In5P4Sb (R3m)

The starting structure is that of InP (F-43m), with 1/5 of the P replaced by Sb in one ordered arrangement.

How was it computed?
VASP relaxed the cell in PBEsol, with PBE PAW potentials (P, In_d, Sb), a 450 eV cutoff, Gaussian smearing of 0.02 eV. A copy was also relaxed with the machine-learned potential PET-OMat-S+D3(BJ).

Computing times, on virtual CPUs of a shared server
Method | k-points | One run
PBEsol (VASP) | 6×6×6 | 7.8 min on 1 CPU
PET-OMat-S+D3(BJ) | n/a | under 1 s on 1 CPU
One run is the wall time to compute the 10-atom cell from scratch, at fixed geometry with those k-points, plus any analysis of its bands, orbitals and charges, which differs between methods.

The formation energy's elemental references include orthorhombic P.

What does the calculation predict?
Method | Formation energy (eV/atom) | Volume per atom (Å³) | Highest TO phonon at Γ (cm⁻¹)
PBEsol | −0.139 | 27.13 | 320
PET-OMat-S+D3(BJ) | −0.122 | 27.26 | 322

It has no band gap in PBEsol.

What has been measured?
The measured band gap is 0.886 eV at 10 K (quoted by Talwar et al., 2023; on samples of about this composition whose sites are disordered), while PBEsol gives 0.00 eV.

What is known of its stability?
At 0 K, PET-OMat-S+D3(BJ) finds no imaginary vibration in a supercell of 40 atoms.

Where are the atoms?
data_In5P4Sb
_symmetry_space_group_name_H-M 'R3m'
_symmetry_Int_Tables_number 160
_cell_length_a 4.242
_cell_length_b 4.242
_cell_length_c 52.211
_cell_angle_alpha 90
_cell_angle_beta 90
_cell_angle_gamma 120
loop_
_atom_site_label
_atom_site_fract_x
_atom_site_fract_y
_atom_site_fract_z
P1 0 0 0.9487
P2 0 0 0.5511
P3 0 0 0.1535
P4 0 0 0.3463
In1 0 0 0.9976
In2 0 0 0.6
In3 0 0 0.2024
In4 0 0 0.8048
In5 0 0 0.3947
Sb1 0 0 0.751